Relaxed structures: CaSO4

One point defect at a time was put into CaSO4: O vacancy (site 2 of 2); S vacancy. The perfect cell has 36 atoms. Its lattice was held, and the atoms relaxed.

A neutral O vacancy (site 2 of 2) in CaSO4 (Cmcm), 36-atom cell, relaxed in PBEsol (VASP):
35
Lattice="0 0 -6.9935 7.0032 0 0 0 -9.2748 3.4968" pbc="T T T"
O 1.75 -0.087 -5.796
O 1.748 -3.149 -4.689
O 5.296 -3.002 -4.698
S 5.282 -8.307 -3.497
O 4.076 -7.442 -3.497
O 6.449 -7.391 -3.497
Ca 1.753 -7.117 -3.497
Ca 5.247 -5.181 -3.497
O 0.561 -4.926 -3.497
O 2.922 -4.94 -3.497
S 1.744 -4.039 -3.497
S 5.45 -2.069 -3.497
O 4.198 -1.169 -3.497
Ca 1.932 -0.96 -3.497
O 5.3 -9.187 -2.298
O 1.748 -3.149 -2.305
O 5.296 -3.002 -2.295
O 1.638 -6.305 -1.193
O 5.214 -6.117 -1.196
O 1.75 -0.087 -1.198
Ca 5.186 -8.289 0
O 0.525 -8.143 0
O 2.891 -8.026 0
S 1.666 -7.184 0
S 5.217 -5.235 0
O 6.407 -4.351 0
O 4.029 -4.347 0
Ca 1.714 -4.028 0
Ca 5.241 -2.178 0
O 0.559 -1.855 0
O 2.928 -1.861 0
S 1.747 -0.966 0
O 1.638 -6.305 1.193
O 5.214 -6.117 1.196
O 5.3 -9.187 2.298

A neutral S vacancy in CaSO4 (Cmcm), 36-atom cell, spin-polarized, relaxed in PBEsol (VASP):
35
Lattice="0 0 -6.9935 7.0032 0 0 0 -9.2748 3.4968" pbc="T T T"
O 1.751 -0.101 -5.801
O 1.751 -3.201 -4.696
O 5.252 -2.967 -4.689
S 5.252 -8.322 -3.497
O 4.068 -7.428 -3.497
O 6.437 -7.428 -3.497
Ca 1.751 -7.175 -3.497
Ca 5.252 -5.25 -3.497
O 0.57 -4.98 -3.497
O 2.932 -4.98 -3.497
S 1.751 -4.07 -3.497
S 5.252 -2.084 -3.497
O 4.066 -1.184 -3.497
O 6.439 -1.184 -3.497
Ca 1.751 -0.809 -3.497
O 5.252 -9.2 -2.299
O 1.751 -3.201 -2.298
O 5.252 -2.967 -2.305
O 5.252 -6.118 -1.196
O 1.751 -0.101 -1.192
O 1.751 -6.414 -1.044
Ca 5.252 -8.296 0
O 0.705 -7.835 0
O 2.797 -7.835 0
S 5.252 -5.237 0
O 4.07 -4.343 0
O 6.435 -4.343 0
Ca 1.751 -4.114 0
Ca 5.252 -2.166 0
O 0.564 -1.879 0
O 2.937 -1.879 0
S 1.751 -0.992 0
O 1.751 -6.414 1.044
O 5.252 -6.118 1.196
O 5.252 -9.2 2.299
